Relaxed structures: ScNbSi4

In ScNbSi4, every Sc atom was replaced by Ti or Y. Each began in the structure of ScNbSi4, and the atoms and the lattice relaxed within its symmetry.

TiNbSi4 (I4/mmm), held on the lattice of ScNbSi4, relaxed in PBEsol (ABINIT):
{"group": "I4/mmm", "cell": {"a": 5.087, "c": 7.93}, "sites": [["Nb", "2b", 0, 0, 0.5], ["Si", "8f", 0.25, 0.25, 0.25], ["Ti", "2a", 0, 0, 0]]}
